Relaxed structures: In3Al2As4Sb

In In3Al2As4Sb, one In atom in 9 (site 1 of 3) was replaced by Ge or Pb. All runs used one cell of 30 atoms, in which the atoms and the lattice relaxed.

In3Al2As4Sb (P1), relaxed in r2SCAN:
30
Lattice="-1.6326 -4.2628 5.8099 1.6326 -8.522 -5.8074 11.0509 2.1308 0.0083" pbc="T T T"
As 12.593 -6.391 -5.73
In 10.08 -6.391 -4.916
In 3.252 -8.521 -3.743
As 9.73 -8.522 -3.393
As 9.73 -4.261 -3.394
Al 7.426 -8.523 -2.556
Al 7.426 -4.262 -2.557
As 2.91 -10.653 -2.23
As 2.91 -6.391 -2.231
In 0.405 -10.654 -1.387
In 0.405 -6.392 -1.388
In 0.405 -2.131 -1.389
As 6.935 -6.393 -1.303
As 6.935 -2.132 -1.304
Al 4.609 -6.393 -0.45
Al 4.609 -2.131 -0.451
Al 4.609 -10.654 -0.449
As 10.961 -6.393 0.079
As 10.961 -2.131 0.078
In 8.447 -6.392 0.893
In 8.447 -2.131 0.892
Sb 4.252 -8.524 1.08
Sb 4.252 -4.262 1.079
Sb 4.252 0 1.078
In 1.619 -8.523 2.066
In 1.619 -4.261 2.065
As 8.098 -4.262 2.415
Al 5.794 -4.263 3.252
As 1.278 -6.392 3.578
As 5.303 -2.133 4.505

In3Al2As4Sb (P1), relaxed in PBEsol:
30
Lattice="-1.6276 -4.2513 5.7914 1.6279 -8.4978 -5.7878 11.0136 2.1246 0.0069" pbc="T T T"
As 12.549 -6.374 -5.714
In 10.044 -6.373 -4.901
In 3.24 -8.497 -3.732
As 9.705 -8.498 -3.384
As 9.705 -4.249 -3.386
Al 7.404 -8.5 -2.545
Al 7.403 -4.25 -2.546
As 2.898 -10.622 -2.226
As 2.898 -6.372 -2.228
In 0.405 -10.624 -1.381
In 0.405 -6.375 -1.382
In 0.405 -2.125 -1.383
As 6.915 -6.376 -1.298
As 6.915 -2.126 -1.299
Al 4.593 -10.625 -0.445
Al 4.593 -6.375 -0.446
Al 4.592 -2.125 -0.448
As 10.922 -6.375 0.076
As 10.922 -2.125 0.075
In 8.416 -6.374 0.89
In 8.416 -2.125 0.888
Sb 4.236 -8.5 1.079
Sb 4.236 -4.251 1.078
Sb 4.236 -0.001 1.077
In 1.612 -8.498 2.058
In 1.612 -4.249 2.057
As 8.077 -4.25 2.405
Al 5.776 -4.252 3.244
As 1.27 -6.374 3.563
As 5.287 -2.128 4.491

Ge substituting for In (site 1 of 3) in In3Al2As4Sb (P1), 1 in 9, relaxed in r2SCAN:
30
Lattice="-1.6329 -4.2549 5.8102 1.6304 -8.4916 -5.7975 11.0562 2.1266 0.0089" pbc="T T T"
As 12.597 -6.362 -5.719
In 10.093 -6.358 -4.884
In 3.229 -8.478 -3.716
As 9.737 -8.503 -3.388
As 9.775 -4.226 -3.33
Al 7.43 -8.501 -2.547
Al 7.439 -4.246 -2.532
As 2.907 -10.63 -2.233
As 2.832 -6.348 -2.197
In 0.406 -10.605 -1.386
Ge 0.393 -6.387 -1.401
In 0.408 -2.142 -1.39
As 6.93 -6.377 -1.293
As 6.932 -2.117 -1.297
Al 4.608 -10.629 -0.446
Al 4.594 -6.376 -0.445
Al 4.607 -2.115 -0.44
As 10.978 -6.293 0.042
As 10.984 -2.223 0.015
In 8.457 -6.359 0.896
In 8.463 -2.141 0.879
Sb 4.27 -8.506 1.095
Sb 4.261 -4.247 1.085
Sb 4.239 0.008 1.093
In 1.622 -4.27 2.041
In 1.619 -8.486 2.063
As 8.097 -4.246 2.428
Al 5.795 -4.245 3.265
As 1.28 -6.372 3.588
As 5.311 -2.123 4.526

Ge substituting for In (site 1 of 3) in In3Al2As4Sb (P1), 1 in 9, relaxed in PBEsol:
30
Lattice="-1.6303 -4.2499 5.7986 1.6235 -8.4539 -5.7668 11.0251 2.1232 0.0045" pbc="T T T"
As 12.558 -6.329 -5.697
In 10.067 -6.33 -4.851
In 3.208 -8.446 -3.692
As 9.714 -8.474 -3.372
As 9.762 -4.197 -3.303
Al 7.409 -8.471 -2.525
Al 7.421 -4.228 -2.506
As 2.893 -10.598 -2.221
As 2.796 -6.313 -2.186
In 0.404 -10.572 -1.372
Ge 11.413 -4.239 -1.383
In 0.413 -2.136 -1.39
As 6.903 -6.353 -1.278
As 6.911 -2.102 -1.29
Al 4.589 -10.595 -0.43
Al 4.568 -6.351 -0.431
Al 4.592 -2.103 -0.433
As 10.941 -6.258 0.039
As 10.952 -2.213 0.01
In 8.425 -6.332 0.899
In 8.435 -2.143 0.87
Sb 4.261 -8.479 1.111
Sb 4.254 -4.226 1.092
Sb 4.217 0.014 1.099
In 1.623 -4.268 2.031
In 1.611 -8.456 2.061
As 8.077 -4.23 2.426
Al 5.779 -4.23 3.27
As 1.276 -6.353 3.583
As 5.3 -2.117 4.527

Pb substituting for In (site 1 of 3) in In3Al2As4Sb (P1), 1 in 9, relaxed in r2SCAN:
30
Lattice="-1.644 -4.2791 5.8402 1.6442 -8.5479 -5.8327 11.1453 2.1377 0.0123" pbc="T T T"
As 12.696 -6.409 -5.736
In 10.152 -6.427 -4.962
In 3.308 -8.566 -3.775
As 9.693 -4.276 -3.501
As 9.802 -8.537 -3.387
Al 7.486 -8.55 -2.563
Al 7.436 -4.272 -2.573
As 3.092 -6.413 -2.272
As 2.935 -10.675 -2.22
In 0.408 -10.706 -1.389
Pb 0.419 -6.43 -1.428
In 0.402 -2.124 -1.389
As 7.019 -6.405 -1.313
As 6.99 -2.138 -1.302
Al 4.652 -2.143 -0.453
Al 4.653 -10.691 -0.444
Al 4.712 -6.414 -0.438
As 11.03 -6.502 0.17
As 11.029 -2.071 0.152
In 8.496 -6.394 0.896
In 8.493 -2.127 0.919
Sb 4.289 -8.545 1.072
Sb 4.283 -4.281 1.085
Sb 4.306 -0.008 1.077
In 1.663 -8.532 2.083
In 1.642 -4.267 2.103
As 8.158 -4.273 2.446
Al 5.834 -4.283 3.264
As 1.285 -6.412 3.613
As 5.34 -2.149 4.517

Pb substituting for In (site 1 of 3) in In3Al2As4Sb (P1), 1 in 9, relaxed in PBEsol:
30
Lattice="-1.6399 -4.2709 5.8277 1.6386 -8.5179 -5.8106 11.1045 2.1326 0.0078" pbc="T T T"
As 12.649 -6.385 -5.723
In 10.117 -6.406 -4.942
In 3.289 -8.538 -3.76
As 9.672 -4.256 -3.484
As 9.772 -8.511 -3.378
Al 7.413 -4.256 -2.554
Al 7.459 -8.526 -2.549
As 3.057 -6.388 -2.264
As 2.923 -10.643 -2.212
In 0.409 -10.676 -1.383
Pb 0.411 -6.408 -1.413
In 0.406 -2.118 -1.391
As 6.99 -6.386 -1.307
As 6.968 -2.126 -1.296
Al 4.635 -2.136 -0.45
Al 4.635 -10.662 -0.435
Al 4.685 -6.393 -0.429
As 10.989 -2.062 0.145
As 10.987 -6.478 0.163
In 8.458 -6.371 0.894
In 8.459 -2.125 0.913
Sb 4.278 -8.522 1.08
Sb 4.266 -4.264 1.087
Sb 4.285 -0.007 1.078
In 1.656 -8.506 2.08
In 1.638 -4.259 2.096
As 8.133 -4.26 2.438
Al 5.813 -4.271 3.26
As 1.279 -6.394 3.601
As 5.324 -2.144 4.511
